Relaxed structures: Si3N4

In Si3N4, every Si atom was replaced by Ge or Sn. Each began in the structure of Si3N4, and the atoms and the lattice relaxed within its symmetry.

Sn3N4 (Fd-3m), relaxed in PBEsol (GPAW):
{"group": "Fd-3m", "origin": 2, "cell": {"a": 9.024}, "sites": [["N", "32e", 0.0089, 0.0089, 0.2411], ["Sn", "8b", 0.125, 0.125, 0.625], ["Sn", "16c", 0, 0, 0]]}
